Relaxed structures: Ni4GeSi3

In Ni4GeSi3, one Ge atom in 4 was replaced by As or Pb. All runs used one cell of 32 atoms, in which the atoms and the lattice relaxed.

Ni4GeSi3 (Pm), relaxed in LDA:
{"group": "Pm", "cell": {"a": 5.103, "b": 3.356, "c": 5.522, "beta": 90.08}, "sites": [["Ge", "1a", 0.6826, 0, 0.0893], ["Ni", "1a", 0.0122, 0, 0.806], ["Ni", "1a", 0.5068, 0, 0.6853], ["Ni", "1b", 0.4849, 0.5, 0.3188], ["Ni", "1b", 0.9998, 0.5, 0.1914], ["Si", "1a", 0.1808, 0, 0.4148], ["Si", "1b", 0.3151, 0.5, 0.9088], ["Si", "1b", 0.8178, 0.5, 0.5855]]}

As substituting for Ge in Ni4GeSi3 (Pm), 1 in 4, relaxed in LDA:
32
Lattice="-5.1052 0 -5.5188 5.1115 0 -5.5247 5.1083 -6.7219 -0.0029" pbc="T T T"
Ni 2.475 -5.048 -9.282
Ni 2.497 -1.665 -9.291
Si 0.934 -3.356 -8.761
Si 0.922 0 -8.743
Si 4.186 -5.036 -7.83
Si -0.922 -1.686 -7.827
Si 4.183 -1.681 -7.796
Ni 2.594 -3.362 -7.265
Ni 2.589 0 -7.253
Ni -2.51 0 -7.246
Ni 5.17 -3.373 -6.599
Ni 0.062 -3.348 -6.596
Ni 0.056 0 -6.59
Si 1.595 -5.024 -6.045
Si 6.725 -5.038 -6.025
Si 1.617 -1.684 -6.022
Ge -1.618 -3.37 -5.023
Ge 3.49 -3.352 -5.026
As -1.616 0 -5.044
Ge 3.488 0 -5.029
Ni 0.011 -5.046 -4.467
Ni 5.103 -5.047 -4.462
Ni -0.005 -1.675 -4.46
Ni 5.119 -1.676 -4.47
Ni 2.493 -5.057 -3.77
Ni 2.472 -1.674 -3.76
Si 0.931 -3.366 -3.239
Si 0.927 0 -3.215
Si 4.18 -5.041 -2.274
Ni 2.59 -3.36 -1.743
Ni 0.069 0 -1.061
Si 1.592 -1.697 -0.523

Pb substituting for Ge in Ni4GeSi3 (Pm), 1 in 4, relaxed in LDA:
32
Lattice="-5.1577 0 -5.5696 5.1694 0 -5.5804 5.1636 -6.7428 -0.0054" pbc="T T T"
Ni 2.542 -5.052 -9.39
Ni 2.443 -1.789 -9.295
Si 0.964 0 -8.871
Si 0.932 -3.372 -8.777
Si 4.226 -5.083 -7.907
Si -0.938 -1.66 -7.901
Si 4.219 -1.722 -7.893
Ni -2.604 0 -7.383
Ni 2.628 -3.408 -7.31
Ni 2.645 0 -7.34
Ni 0.173 0 -6.757
Ni 5.218 -3.409 -6.652
Ni 0.055 -3.334 -6.647
Si 1.551 -5.035 -6.116
Si 6.832 -5.046 -6.101
Si 1.669 -1.697 -6.096
Ge -1.638 -3.351 -5.076
Ge 3.526 -3.392 -5.081
Ge 3.546 0 -5.091
Pb -1.601 0 -5.03
Ni -0.011 -5.043 -4.504
Ni 5.263 -4.965 -4.493
Ni 0.1 -1.778 -4.488
Ni 5.152 -1.7 -4.51
Ni 2.536 -1.69 -3.815
Ni 2.438 -4.954 -3.72
Si 0.944 0 -3.303
Si 0.926 -3.371 -3.202
Si 4.213 -5.021 -2.318
Ni 2.622 -3.335 -1.735
Ni 0.034 0 -1.119
Si 1.545 -1.707 -0.541
